Computed properties of TiRuNiZn (Pmmm)

TiRuNiZn was built from ScRuNiZn (Pmmm) by replacing Sc by Ti.

Method
We optimised the atoms and lattice with plane-wave r2SCAN in our DFT code, keeping the symmetry. For comparison we relaxed it with PBEsol (our DFT code).

Computing times, on virtual CPUs of a shared AMD EPYC server
Method | k-points | One run
r2SCAN (our DFT code) | 12×10×10 | 39 s on 1 CPU
PBEsol (our DFT code) | 12×10×10 | 30 s on 1 CPU
rSCAN (VASP) | 12×10×10 | not given
HSE06 (our DFT code) | 10×8×8 | 36 s on 4 CPUs
HISS (our DFT code) | 10×8×8 | 36 s on 4 CPUs
PBEsol+DMFT (w2dynamics) | 14×12×12 | not given
One run is the wall time to compute the 4-atom cell from scratch, at fixed geometry with those k-points, plus any analysis of its bands, orbitals and charges, which differs between methods. DMFT's k-points and times are for primitive cells, which can have fewer atoms, and one run covers its bands and all the iterations of its loop.

The properties listed below are for a state with no moment on Ni. The plasma energy is the unscreened one, from the bands' slopes on the Fermi surface, which was sampled on a fine grid of its own, and not on the k-mesh. It is not the plasmon's energy, which is shifted by transitions between bands. Among metals that have been measured, Drude fits to optical data mostly come within 10% of such values for simple and noble metals. They are up to about 40% lower for transition metals and their compounds, and lower still for strongly correlated ones. The mean over directions is a root mean square. The resistivity is only the part that phonons cause in a perfect, ordered crystal, by the Boltzmann equation with harmonic phonons and no thermal expansion. In tests, half of 74 compounds measured 1.1 to 2 times r2SCAN's value, or 1.2 to 2.1 times PBEsol's, in part from their defects. A quarter measured more, carbides often several times as much, and a few about a third less than was computed. The mean over directions is the inverse of the mean conductivity, and is near a polycrystal's value.

Structure
data_TiRuNiZn
_symmetry_space_group_name_H-M 'Pmmm'
_symmetry_Int_Tables_number 47
_cell_length_a 3.199
_cell_length_b 3.924
_cell_length_c 4.143
_cell_angle_alpha 90
_cell_angle_beta 90
_cell_angle_gamma 90
loop_
_atom_site_label
_atom_site_fract_x
_atom_site_fract_y
_atom_site_fract_z
Ti1 0 0 0
Ni1 0.5 0 0.5
Zn1 0 0.5 0.5
Ru1 0.5 0.5 0

Stability
At 0 K, r2SCAN finds no imaginary vibration in a supercell of 144 atoms.

Properties
Method | Formation energy (eV/atom) | Volume per atom (Å³) | Resistivity from phonons at 300 K (mean over directions), in μΩ cm | Drude plasma energy (mean over directions), in eV
r2SCAN | −0.471 | 13.00 | 13.6 | 2.83
PBEsol | −0.446 | 12.81 | 13.7 | 2.55

It has no band gap in r2SCAN. It has none in HSE06 or HISS either. Dynamical mean-field theory (PBEsol+DMFT in w2dynamics; U = 8.5 eV and J = 0.93 eV on Ni d; U = 4.7 eV and J = 0.62 eV on Ru d; U = 3.7 eV and J = 0.57 eV on Ti d) describes the paramagnet at 600 K. Such results depend on U and J. The paramagnet is a Fermi liquid. It has a mass enhancement of 1.2 and no large unscreened d moment.